Relaxed structures: Na3Ag2Cl5

Films of Na3Ag2Cl5 with (010) faces were cut to different thicknesses. Each has the bulk's composition, and bare surfaces. The in-plane lattice was held at the bulk's, and all atoms relaxed.

The (010) surface of Na3Ag2Cl5 (Immm), 5.5 Å film, relaxed in PBEsol:
20
Lattice="3.933 0 0 0 19.4272 0 0 0 15.7621" pbc="T T F"
Cl 0 7.712 6.142
Cl 0 11.715 6.142
Na 1.967 9.714 6.351
Cl 0 3.689 6.543
Na 1.967 5.733 6.486
Na 1.967 13.694 6.486
Cl 0 15.738 6.543
Cl 0 0 6.677
Ag 1.967 1.87 6.965
Ag 1.967 17.558 6.965
Ag 0 7.844 8.797
Ag 0 11.583 8.797
Cl 1.967 9.714 9.085
Cl 1.967 6.024 9.219
Cl 1.967 13.403 9.219
Na 0 3.98 9.276
Na 0 15.447 9.276
Na 0 0 9.411
Cl 1.967 2.002 9.62
Cl 1.967 17.425 9.62

The (010) surface of Na3Ag2Cl5 (Immm), 8.3 Å film, relaxed in PBEsol:
30
Lattice="3.933 0 0 0 19.4272 0 0 0 18.5242" pbc="T T F"
Cl 0 0 6.385
Cl 0 3.705 6.414
Cl 0 15.722 6.414
Na 1.967 5.737 6.534
Cl 0 7.723 6.509
Cl 0 11.704 6.509
Na 1.967 13.69 6.534
Ag 1.967 1.86 6.587
Na 1.967 9.714 6.585
Ag 1.967 17.567 6.587
Na 0 0 9.262
Cl 1.967 1.914 9.262
Na 0 3.836 9.262
Cl 1.967 5.818 9.262
Ag 0 7.768 9.262
Cl 1.967 9.714 9.262
Ag 0 11.659 9.262
Cl 1.967 13.609 9.262
Na 0 15.591 9.262
Cl 1.967 17.514 9.262
Ag 1.967 1.86 11.937
Na 1.967 9.714 11.939
Ag 1.967 17.567 11.937
Na 1.967 5.737 11.99
Cl 0 7.723 12.015
Cl 0 11.704 12.015
Na 1.967 13.69 11.99
Cl 0 0 12.139
Cl 0 3.705 12.11
Cl 0 15.722 12.11

The (010) surface of Na3Ag2Cl5 (Immm), 11.0 Å film, relaxed in PBEsol:
40
Lattice="3.933 0 0 0 19.4272 0 0 0 21.2862" pbc="T T F"
Cl 0 7.712 6.36
Cl 0 11.715 6.36
Cl 0 0 6.533
Cl 0 3.677 6.463
Na 1.967 5.718 6.497
Na 1.967 9.714 6.473
Na 1.967 13.709 6.497
Cl 0 15.75 6.463
Ag 1.967 1.856 6.776
Ag 1.967 17.571 6.776
Ag 0 7.783 9.063
Ag 0 11.644 9.063
Cl 1.967 5.854 9.216
Cl 1.967 9.714 9.162
Cl 1.967 13.574 9.216
Na 0 0 9.343
Na 0 3.862 9.267
Na 0 15.565 9.267
Cl 1.967 1.936 9.454
Cl 1.967 17.492 9.454
Cl 0 7.778 11.833
Cl 0 11.649 11.833
Na 1.967 9.714 11.943
Na 1.967 5.851 12.019
Na 1.967 13.576 12.019
Cl 0 0 12.124
Cl 0 3.86 12.07
Cl 0 15.567 12.07
Ag 1.967 1.931 12.223
Ag 1.967 17.496 12.223
Ag 0 7.857 14.51
Ag 0 11.57 14.51
Na 0 0 14.813
Na 0 3.995 14.789
Cl 1.967 6.036 14.823
Cl 1.967 9.714 14.753
Cl 1.967 13.391 14.823
Na 0 15.432 14.789
Cl 1.967 2.001 14.926
Cl 1.967 17.426 14.926
